Relaxed structures: Cu2CoSnS4

In Cu2CoSnS4, every Cu atom was replaced by Li, Ag or Au. Each began in the structure of Cu2CoSnS4, and the atoms and the lattice relaxed within its symmetry.

Cu2CoSnS4 (I-42m), spin-polarized, not the ground state, relaxed in r2SCAN+rVV10:
{"group": "I-42m", "cell": {"a": 5.361, "c": 10.659}, "sites": [["Co", "2a", 0, 0, 0], ["Cu", "4d", 0, 0.5, 0.25], ["S", "8i", 0.2364, 0.2364, 0.8682], ["Sn", "2b", 0, 0, 0.5]]}

Cu2CoSnS4 (I-42m), spin-polarized, not the ground state, relaxed in HSE06:
{"group": "I-42m", "cell": {"a": 5.422, "c": 10.875}, "sites": [["Co", "2a", 0, 0, 0], ["Cu", "4d", 0, 0.5, 0.25], ["S", "8i", 0.2429, 0.2429, 0.8704], ["Sn", "2b", 0, 0, 0.5]]}

Li2CoSnS4 (I-42m), spin-polarized, relaxed in PBEsol:
{"group": "I-42m", "cell": {"a": 5.347, "c": 11.322}, "sites": [["Co", "2a", 0, 0, 0], ["Li", "4d", 0, 0.5, 0.25], ["S", "8i", 0.234, 0.234, 0.879], ["Sn", "2b", 0, 0, 0.5]]}

Li2CoSnS4 (I-42m), spin-polarized, relaxed in r2SCAN+rVV10:
{"group": "I-42m", "cell": {"a": 5.38, "c": 11.364}, "sites": [["Co", "2a", 0, 0, 0], ["Li", "4d", 0, 0.5, 0.25], ["S", "8i", 0.2402, 0.2402, 0.8776], ["Sn", "2b", 0, 0, 0.5]]}

Li2CoSnS4 (I-42m), spin-polarized, relaxed in HSE06:
{"group": "I-42m", "cell": {"a": 5.429, "c": 11.465}, "sites": [["Co", "2a", 0, 0, 0], ["Li", "4d", 0, 0.5, 0.25], ["S", "8i", 0.2449, 0.2449, 0.8778], ["Sn", "2b", 0, 0, 0.5]]}

Ag2CoSnS4 (I-42m), spin-polarized, not the ground state, relaxed in PBEsol:
{"group": "I-42m", "cell": {"a": 5.443, "c": 11.586}, "sites": [["Ag", "4d", 0, 0.5, 0.25], ["Co", "2a", 0, 0, 0], ["S", "8i", 0.2285, 0.2285, 0.8848], ["Sn", "2b", 0, 0, 0.5]]}

Ag2CoSnS4 (I-42m), spin-polarized, not the ground state, relaxed in r2SCAN+rVV10:
{"group": "I-42m", "cell": {"a": 5.429, "c": 12.022}, "sites": [["Ag", "4d", 0, 0.5, 0.25], ["Co", "2a", 0, 0, 0], ["S", "8i", 0.2384, 0.2384, 0.8861], ["Sn", "2b", 0, 0, 0.5]]}

Au2CoSnS4 (I-42m), unstable to distortion according to a learned potential, relaxed in PBEsol:
{"group": "I-42m", "cell": {"a": 5.57, "c": 10.791}, "sites": [["Au", "4d", 0, 0.5, 0.25], ["Co", "2a", 0, 0, 0], ["S", "8i", 0.2134, 0.2134, 0.8824], ["Sn", "2b", 0, 0, 0.5]]}

Au2CoSnS4 (I-42m), unstable to distortion according to a learned potential, relaxed in r2SCAN+rVV10:
{"group": "I-42m", "cell": {"a": 5.579, "c": 10.872}, "sites": [["Au", "4d", 0, 0.5, 0.25], ["Co", "2a", 0, 0, 0], ["S", "8i", 0.2164, 0.2164, 0.8845], ["Sn", "2b", 0, 0, 0.5]]}

Au2CoSnS4 (I-42m), unstable to distortion according to a learned potential, relaxed in HSE06:
{"group": "I-42m", "cell": {"a": 5.645, "c": 10.705}, "sites": [["Au", "4d", 0, 0.5, 0.25], ["Co", "2a", 0, 0, 0], ["S", "8i", 0.2296, 0.2296, 0.8894], ["Sn", "2b", 0, 0, 0.5]]}
